FeCoNi (Imm2)

The starting structure is that of Ni (Fm-3m), with 1/3 of the Ni replaced by Co and 1/3 of the Ni replaced by Fe in one ordered arrangement.

How was it computed?
The geometry is from LDA (VASP, 450 eV cutoff) under symmetry constraints. Values from the machine-learned potential MACE-MPA-0 follow a separate relaxation.

Computing times, on virtual CPUs of a shared server
Method | k-points | One run
LDA (VASP) | 15×15×15 | 2.7 min on 2 CPUs
MACE-MPA-0 | n/a | under 1 s on 1 CPU
One run is the wall time to compute the 3-atom cell from scratch, at fixed geometry with those k-points, plus any analysis of its bands, orbitals and charges, which differs between methods.

The density of states is a broadened average over interpolated bands, and can be 20% or more from the value at the Fermi level itself. Bulk FeCoNi was computed with parallel spins. At its relaxed geometry under LDA, the lower of two antiparallel starts ends within 15 meV per magnetic atom, so the true order is left open.

What does the calculation predict?
Property | Method and value
Formation energy (eV/atom) | LDA gives 0.028, MACE-MPA-0 gives 0.005
Spin moment per atom (μB) | LDA gives 1.33
Volume per atom (Å³) | LDA gives 10.16, MACE-MPA-0 gives 11.27
Bulk modulus (GPa) | MACE-MPA-0 gives 172
Density of states at E_F (states/eV per atom) | LDA gives 1.68

It has no band gap in LDA, and the states at the Fermi level are mainly Co d, Fe d and Ni d. In GPAW, LDA gives a density of states at E_F of 1.46 states/eV per atom.

What has been measured?
A sample of this composition has been made, with a cell that fits Fm-3m (quoted by Kitagawa, 2022).

What is known of its stability?
At 0 K, MACE-MPA-0 finds no imaginary vibration in a supercell of 48 atoms. In LDA it is unstable against its elements.

Where are the atoms?
data_FeCoNi
_symmetry_space_group_name_H-M 'Imm2'
_symmetry_Int_Tables_number 44
_cell_length_a 2.395
_cell_length_b 3.481
_cell_length_c 7.31
_cell_angle_alpha 90
_cell_angle_beta 90
_cell_angle_gamma 90
loop_
_atom_site_label
_atom_site_fract_x
_atom_site_fract_y
_atom_site_fract_z
Fe1 0 0 0.0009
Co1 0 0 0.6666
Ni1 0 0 0.3324